HfTiMoAg (P4mm)

This crystal was modelled from HfTiMoPd (P4mm) by replacing Pd by Ag.

We optimised the atoms and lattice with plane-wave r2SCAN in our DFT code, keeping the symmetry. We then ran RPA@r2SCAN (VASP) on the result. For comparison we relaxed it with the hybrid HSE06 (our DFT code) and PBEsol (our DFT code).

Computing times, on virtual CPUs of a shared AMD EPYC server
Method | k-points | One run
r2SCAN (our DFT code) | 12×12×6 | 64 s on 1 CPU
PBEsol (our DFT code) | 12×12×6 | 48 s on 1 CPU
TM (VASP) | 12×12×6 | not given
rSCAN (VASP) | 12×12×6 | not given
HSE06 (our DFT code) | 10×10×5 | 57 s on 4 CPUs
RPA@r2SCAN (VASP) | n/a | not given
One run is the wall time to compute the 4-atom cell from scratch, at fixed geometry with those k-points, plus any analysis of its bands, orbitals and charges, which differs between methods. The RPA's time for a cell covers about twenty starts of its program, on the primitive cell and several k-meshes, which count as one run.

The RPA's numerical error is about 5 meV per atom in a crystal with a clear gap and 15 in one without, or at times three times that, so it doesn't resolve smaller differences. The Fermi velocity is from interpolated bands, which at times puts it 10 to 20% too low. HSE06 tends to make a metal's bands too wide and its moments too large, so a GGA is often nearer to measurement. The density of states is a broadened average over interpolated bands, and can be 20% or more from the value at the Fermi level itself.

data_HfTiMoAg
_symmetry_space_group_name_H-M 'P4mm'
_symmetry_Int_Tables_number 99
_cell_length_a 3.287
_cell_length_b 3.287
_cell_length_c 6.563
_cell_angle_alpha 90
_cell_angle_beta 90
_cell_angle_gamma 90
loop_
_atom_site_label
_atom_site_fract_x
_atom_site_fract_y
_atom_site_fract_z
Ti1 0 0 0.4672
Mo1 0.5 0.5 0.2567
Ag1 0.5 0.5 0.7309
Hf1 0 0 0.0135

Property | r2SCAN | HSE06 | PBEsol | RPA@r2SCAN
Formation energy (eV/atom) | −0.086 | −0.061 | −0.114 | −0.047
Volume per atom (Å³) | 17.73 | 17.82 | 17.26 | n/a
Bulk modulus (GPa) | n/a | n/a | 144 | n/a
Density of states at E_F (states/eV per atom) | 0.77 | 0.61 | 0.80 | n/a
Shear modulus (GPa) | n/a | n/a | 45 | n/a
Debye temperature from elasticity (K) | n/a | n/a | 272 | n/a
Highest phonon at Γ (cm⁻¹) | 272 | 289 | 275 | n/a
Mean Fermi velocity (10⁵ m/s) | 3.9 | 4.6 | 3.7 | n/a

It has no band gap in r2SCAN, and the states at the Fermi level are mainly Ti d, Hf d and Mo d. It has none in HSE06 either.

At 0 K, r2SCAN finds no imaginary vibration at the zone centre.